Relaxed structures: Cd8SSeTe6

In Cd8SSeTe6, a fraction x of the Cd atoms was replaced by Hg. Every composition used one cell of 16 atoms with 8 of these sites, and the atoms and the lattice relaxed.

Cd8SSeTe6 (Pmm2), relaxed in r2SCAN (VASP):
{"group": "Pmm2", "cell": {"a": 9.093, "b": 9.104, "c": 6.388}, "sites": [["Cd", "2e", 0.2574, 0, 0.9673], ["Cd", "2f", 0.2511, 0.5, 0.0107], ["Cd", "2g", 0, 0.237, 0.5069], ["Cd", "2h", 0.5, 0.2316, 0.5166], ["S", "1c", 0.5, 0, 0.7501], ["Se", "1a", 0, 0, 0.753], ["Te", "1b", 0, 0.5, 0.7488], ["Te", "1d", 0.5, 0.5, 0.7472], ["Te", "4i", 0.2523, 0.24, 0.2495]]}

Cd8SSeTe6 (Pmm2), relaxed in PBE (Quantum ESPRESSO):
{"group": "Pmm2", "cell": {"a": 9.184, "b": 9.196, "c": 6.462}, "sites": [["Cd", "2e", 0.2577, 0, 0.9687], ["Cd", "2f", 0.2513, 0.5, 0.0096], ["Cd", "2g", 0, 0.2366, 0.507], ["Cd", "2h", 0.5, 0.2311, 0.5163], ["S", "1c", 0.5, 0, 0.75], ["Se", "1a", 0, 0, 0.7531], ["Te", "1b", 0, 0.5, 0.7486], ["Te", "1d", 0.5, 0.5, 0.7468], ["Te", "4i", 0.2523, 0.2405, 0.2496]]}

Cd5Hg3SSeTe6 (P1), relaxed in PBE (Quantum ESPRESSO):
16
Lattice="9.189 -0.0029 0.0011 -0.0029 9.2166 -0.0027 0.0007 -0.0019 6.494" pbc="T T T"
Cd 2.301 4.611 0.072
Hg 6.881 4.608 0.091
Te 2.345 2.219 1.612
Te 6.851 2.201 1.623
Te 2.286 7.006 1.607
Te 6.897 7.019 1.616
Hg 0.007 2.205 3.261
Cd 0.001 7.046 3.325
Hg 4.59 7.028 3.305
Cd 4.594 2.115 3.382
Se 0.002 0.007 4.902
Te 0.002 4.613 4.865
Te 4.588 4.594 4.862
S 4.589 9.207 4.869
Cd 2.376 0.004 6.28
Cd 6.812 0.002 6.267

Cd4Hg4SSeTe6 (Pmm2), relaxed in PBE (Quantum ESPRESSO):
{"group": "Pmm2", "cell": {"a": 9.22, "b": 9.243, "c": 6.479}, "sites": [["Cd", "2g", 0, 0.2366, 0.5069], ["Cd", "2h", 0.5, 0.2291, 0.5175], ["Hg", "2e", 0.2563, 0, 0.9736], ["Hg", "2f", 0.2522, 0.5, 0.0074], ["S", "1c", 0.5, 0, 0.7481], ["Se", "1a", 0, 0, 0.7487], ["Te", "1b", 0, 0.5, 0.746], ["Te", "1d", 0.5, 0.5, 0.7417], ["Te", "4i", 0.2525, 0.242, 0.2512]]}

Cd2Hg6SSeTe6 (Pm), relaxed in PBE (Quantum ESPRESSO):
{"group": "Pm", "cell": {"a": 6.499, "b": 9.229, "c": 9.25, "beta": 90.03}, "sites": [["Cd", "1a", 0.5117, 0, 0.7644], ["Cd", "1b", 0.5214, 0.5, 0.2282], ["Hg", "1a", 0.5018, 0, 0.2395], ["Hg", "1b", 0.5105, 0.5, 0.766], ["Hg", "2c", 0.009, 0.2518, 0.5001], ["Hg", "2c", 0.9715, 0.2571, 0.0005], ["S", "1b", 0.7485, 0.5, 0.9987], ["Se", "1a", 0.7506, 0, 0.0013], ["Te", "1a", 0.7482, 0, 0.5006], ["Te", "1b", 0.745, 0.5, 0.4989], ["Te", "2c", 0.25, 0.2496, 0.7587], ["Te", "2c", 0.2506, 0.2547, 0.2418]]}

Hg8SSeTe6 (Pmm2), relaxed in PBE (Quantum ESPRESSO):
{"group": "Pmm2", "cell": {"a": 9.247, "b": 9.263, "c": 6.509}, "sites": [["Hg", "2e", 0.2583, 0, 0.9699], ["Hg", "2f", 0.2515, 0.5, 0.0107], ["Hg", "2g", 0, 0.2381, 0.5074], ["Hg", "2h", 0.5, 0.2332, 0.5146], ["S", "1c", 0.5, 0, 0.7479], ["Se", "1a", 0, 0, 0.7522], ["Te", "1b", 0, 0.5, 0.7498], ["Te", "1d", 0.5, 0.5, 0.7476], ["Te", "4i", 0.2518, 0.2411, 0.2493]]}
